Relaxed structures: Zr3RuRh2

In Zr3RuRh2, one Ru atom in 4 was replaced by Mn or Pd. All runs used one cell of 24 atoms, in which the atoms and the lattice relaxed.

Zr3RuRh2 (P4/mmm), relaxed in r2SCAN:
{"group": "P4/mmm", "cell": {"a": 3.254, "c": 9.932}, "sites": [["Rh", "2h", 0.5, 0.5, 0.168], ["Ru", "1d", 0.5, 0.5, 0.5], ["Zr", "1a", 0, 0, 0], ["Zr", "2g", 0, 0, 0.335]]}

Zr3RuRh2 (P4/mmm), relaxed in PBEsol:
{"group": "P4/mmm", "cell": {"a": 3.23, "c": 9.841}, "sites": [["Rh", "2h", 0.5, 0.5, 0.1682], ["Ru", "1d", 0.5, 0.5, 0.5], ["Zr", "1a", 0, 0, 0], ["Zr", "2g", 0, 0, 0.3351]]}

Zr3RuRh2 (P4/mmm), relaxed in HSE06:
{"group": "P4/mmm", "cell": {"a": 3.245, "c": 9.894}, "sites": [["Rh", "2h", 0.5, 0.5, 0.1683], ["Ru", "1d", 0.5, 0.5, 0.5], ["Zr", "1a", 0, 0, 0], ["Zr", "2g", 0, 0, 0.335]]}

Zr3RuRh2 (P4/mmm), relaxed in HSEsol:
{"group": "P4/mmm", "cell": {"a": 3.219, "c": 9.824}, "sites": [["Rh", "2h", 0.5, 0.5, 0.1685], ["Ru", "1d", 0.5, 0.5, 0.5], ["Zr", "1a", 0, 0, 0], ["Zr", "2g", 0, 0, 0.3349]]}

Mn substituting for Ru in Zr3RuRh2 (P4/mmm), 1 in 4, relaxed in r2SCAN:
{"group": "I4/mmm", "cell": {"a": 6.525, "c": 19.643}, "sites": [["Mn", "2b", 0, 0, 0.5], ["Rh", "4e", 0, 0, 0.167], ["Rh", "4e", 0, 0, 0.3344], ["Rh", "8g", 0, 0.5, 0.1666], ["Ru", "2a", 0, 0, 0], ["Ru", "4c", 0, 0.5, 0], ["Zr", "8f", 0.25, 0.25, 0.25], ["Zr", "16m", 0.2481, 0.2481, 0.4183]]}

Mn substituting for Ru in Zr3RuRh2 (P4/mmm), 1 in 4, relaxed in PBEsol:
{"group": "I4/mmm", "cell": {"a": 6.467, "c": 19.51}, "sites": [["Mn", "2b", 0, 0, 0.5], ["Rh", "4e", 0, 0, 0.1662], ["Rh", "4e", 0, 0, 0.334], ["Rh", "8g", 0, 0.5, 0.1662], ["Ru", "2a", 0, 0, 0], ["Ru", "4c", 0, 0.5, 0], ["Zr", "8f", 0.25, 0.25, 0.25], ["Zr", "16m", 0.2479, 0.2479, 0.4184]]}

Mn substituting for Ru in Zr3RuRh2 (P4/mmm), 1 in 4, relaxed in HSE06:
{"group": "I4/mmm", "cell": {"a": 6.54, "c": 19.375}, "sites": [["Mn", "2b", 0, 0, 0.5], ["Rh", "4e", 0, 0, 0.1679], ["Rh", "4e", 0, 0, 0.333], ["Rh", "8g", 0, 0.5, 0.1666], ["Ru", "2a", 0, 0, 0], ["Ru", "4c", 0, 0.5, 0], ["Zr", "8f", 0.25, 0.25, 0.25], ["Zr", "16m", 0.2479, 0.2479, 0.418]]}

Mn substituting for Ru in Zr3RuRh2 (P4/mmm), 1 in 4, relaxed in HSEsol:
{"group": "I4/mmm", "cell": {"a": 6.494, "c": 19.206}, "sites": [["Mn", "2b", 0, 0, 0.5], ["Rh", "4e", 0, 0, 0.1676], ["Rh", "4e", 0, 0, 0.3329], ["Rh", "8g", 0, 0.5, 0.1666], ["Ru", "2a", 0, 0, 0], ["Ru", "4c", 0, 0.5, 0], ["Zr", "8f", 0.25, 0.25, 0.25], ["Zr", "16m", 0.2479, 0.2479, 0.4179]]}

Pd substituting for Ru in Zr3RuRh2 (P4/mmm), 1 in 4, relaxed in r2SCAN:
{"group": "I4/mmm", "cell": {"a": 6.533, "c": 19.842}, "sites": [["Pd", "2b", 0, 0, 0.5], ["Rh", "4e", 0, 0, 0.1649], ["Rh", "4e", 0, 0, 0.3295], ["Rh", "8g", 0, 0.5, 0.1668], ["Ru", "2a", 0, 0, 0], ["Ru", "4c", 0, 0.5, 0], ["Zr", "8f", 0.25, 0.25, 0.25], ["Zr", "16m", 0.2489, 0.2489, 0.0831]]}

Pd substituting for Ru in Zr3RuRh2 (P4/mmm), 1 in 4, relaxed in PBEsol:
{"group": "I4/mmm", "cell": {"a": 6.482, "c": 19.661}, "sites": [["Pd", "2b", 0, 0, 0.5], ["Rh", "4e", 0, 0, 0.1655], ["Rh", "4e", 0, 0, 0.331], ["Rh", "8g", 0, 0.5, 0.1668], ["Ru", "2a", 0, 0, 0], ["Ru", "4c", 0, 0.5, 0], ["Zr", "8f", 0.25, 0.25, 0.25], ["Zr", "16m", 0.2487, 0.2487, 0.0831]]}

Pd substituting for Ru in Zr3RuRh2 (P4/mmm), 1 in 4, relaxed in HSE06:
{"group": "I4/mmm", "cell": {"a": 6.519, "c": 19.759}, "sites": [["Pd", "2b", 0, 0, 0.5], ["Rh", "4e", 0, 0, 0.1636], ["Rh", "4e", 0, 0, 0.3263], ["Rh", "8g", 0, 0.5, 0.1665], ["Ru", "2a", 0, 0, 0], ["Ru", "4c", 0, 0.5, 0], ["Zr", "8f", 0.25, 0.25, 0.25], ["Zr", "16m", 0.2494, 0.2494, 0.083]]}

Pd substituting for Ru in Zr3RuRh2 (P4/mmm), 1 in 4, relaxed in HSEsol:
{"group": "I4/mmm", "cell": {"a": 6.469, "c": 19.613}, "sites": [["Pd", "2b", 0, 0, 0.5], ["Rh", "4e", 0, 0, 0.1638], ["Rh", "4e", 0, 0, 0.3265], ["Rh", "8g", 0, 0.5, 0.1665], ["Ru", "2a", 0, 0, 0], ["Ru", "4c", 0, 0.5, 0], ["Zr", "8f", 0.25, 0.25, 0.25], ["Zr", "16m", 0.2494, 0.2494, 0.0831]]}
